Relaxed structures: Cu6SnO8

Hydrostatic pressure was applied to Cu6SnO8. The atoms and the lattice relaxed at each pressure.

Cu6SnO8 (Fm-3m), relaxed in PBEsol (VASP):
{"group": "Fm-3m", "cell": {"a": 9.137}, "sites": [["Cu", "24d", 0, 0.25, 0.25], ["O", "32f", 0.1404, 0.1404, 0.1404], ["Sn", "4a", 0, 0, 0]]}

Cu6SnO8 (Fm-3m), relaxed in r2SCAN+D3(BJ) (VASP):
{"group": "Fm-3m", "cell": {"a": 9.123}, "sites": [["Cu", "24d", 0, 0.25, 0.25], ["O", "32f", 0.1401, 0.1401, 0.1401], ["Sn", "4a", 0, 0, 0]]}

Cu6SnO8 (Fm-3m), at 1.5 GPa, relaxed in r2SCAN (VASP):
{"group": "Fm-3m", "cell": {"a": 9.121}, "sites": [["Cu", "24d", 0, 0.25, 0.25], ["O", "32f", 0.1401, 0.1401, 0.1401], ["Sn", "4a", 0, 0, 0]]}

Cu6SnO8 (Fm-3m), at 1.5 GPa, relaxed in PBEsol (VASP):
{"group": "Fm-3m", "cell": {"a": 9.107}, "sites": [["Cu", "24d", 0, 0.25, 0.25], ["O", "32f", 0.1405, 0.1405, 0.1405], ["Sn", "4a", 0, 0, 0]]}

Cu6SnO8 (Fm-3m), at 3 GPa, relaxed in r2SCAN (VASP):
{"group": "Fm-3m", "cell": {"a": 9.093}, "sites": [["Cu", "24d", 0, 0.25, 0.25], ["O", "32f", 0.1402, 0.1402, 0.1402], ["Sn", "4a", 0, 0, 0]]}

Cu6SnO8 (Fm-3m), at 3 GPa, relaxed in PBEsol (VASP):
{"group": "Fm-3m", "cell": {"a": 9.078}, "sites": [["Cu", "24d", 0, 0.25, 0.25], ["O", "32f", 0.1405, 0.1405, 0.1405], ["Sn", "4a", 0, 0, 0]]}

Cu6SnO8 (Fm-3m), at 6 GPa, relaxed in r2SCAN (VASP):
{"group": "Fm-3m", "cell": {"a": 9.041}, "sites": [["Cu", "24d", 0, 0.25, 0.25], ["O", "32f", 0.1402, 0.1402, 0.1402], ["Sn", "4a", 0, 0, 0]]}

Cu6SnO8 (Fm-3m), at 6 GPa, relaxed in PBEsol (VASP):
{"group": "Fm-3m", "cell": {"a": 9.024}, "sites": [["Cu", "24d", 0, 0.25, 0.25], ["O", "32f", 0.1406, 0.1406, 0.1406], ["Sn", "4a", 0, 0, 0]]}

Cu6SnO8 (Fm-3m), at 6 GPa, relaxed in r2SCAN+D3(BJ) (VASP):
{"group": "Fm-3m", "cell": {"a": 9.016}, "sites": [["Cu", "24d", 0, 0.25, 0.25], ["O", "32f", 0.1403, 0.1403, 0.1403], ["Sn", "4a", 0, 0, 0]]}
